Triclinic HfZrSn2Se8 from first principles

HfZrSn2Se8 was built from HfSnSe4 (C2/m) by replacing 50% of the Hf by Zr in an ordered pattern.

How was it computed?
The geometry is from r2SCAN+D3(BJ) (our DFT code, 500 eV cutoff) under symmetry constraints. Single-point runs followed with rMS-RPBEl (VASP). Values from rVV10 (our DFT code) and the hybrid HSE06+D3(BJ) (our DFT code) follow a separate relaxation.

Computing times, on virtual CPUs of a shared AMD EPYC server
Method | k-points | One run
r2SCAN+D3(BJ) (our DFT code) | 6×5×5 | 2.4 min on 2 CPUs
rVV10 (our DFT code) | 6×5×5 | 1.7 min on 2 CPUs
r2SCAN (VASP) | 6×5×5 | not given
rMS-RPBEl (VASP) | 6×5×5 | not given
HSE06+D3(BJ) (our DFT code) | 6×5×5 | 99 s on 12 CPUs
One run is the wall time to compute the 12-atom cell from scratch, at fixed geometry with those k-points, plus any analysis of its bands, orbitals and charges, which differs between methods.

HSE06+D3(BJ) (our DFT code): In tests on layered crystals, this functional made a layer's own lattice about 1% too small, and put the layers about 3% too close. HSE06+D3(BJ) tends to make a metal's bands too wide and its moments too large, so a GGA is often nearer to measurement. rMS-RPBEl is a regularised meta-GGA “made simple”, meant for molecules on metals. The density of states is a broadened average over interpolated bands, and can be 20% or more from the value at the Fermi level itself. The k-mesh alone can make changes of about 3% in the density of states, so its trend here is hardly resolved.

Where are the atoms?
The crystal is triclinic (P-1). Its primitive cell in POSCAR format:
HfZrSn2Se8
1.0
-6.3448 1.8907 0.093
0.0011 7.5667 0.0002
0.9168 -3.7834 -6.6015
Se Sn Zr Hf
8 2 1 1
Direct
0.7494 0.8762 0.6272
0.7509 0.3775 0.6305
0.2506 0.1238 0.3728
0.2491 0.6225 0.3695
0.25 0.1279 0.8769
0.25 0.6242 0.877
0.75 0.8721 0.1231
0.75 0.3758 0.123
0 0 0.5
0 0.5 0.5
0 0 0
0 0.5 0

What does the calculation predict?
Property | r2SCAN+D3(BJ) | rVV10 | rMS-RPBEl | HSE06+D3(BJ)
Formation energy (eV/atom) | −0.942 | −0.743 | n/a | −0.922
Volume per atom (Å³) | 26.36 | 27.11 | n/a | 24.80
Bulk modulus (GPa) | 31 | 34 | n/a | n/a
Density of states within 0.4 eV of E_F (states/eV per atom) | 0.24 | 0.39 | 0.28 | n/a
Shear modulus (GPa) | 16 | 13 | n/a | n/a

It has no band gap in r2SCAN+D3(BJ), and the states at the Fermi level are mainly Se p.

What is known of its stability?
At 0 K, rVV10 finds no imaginary vibration at the zone centre.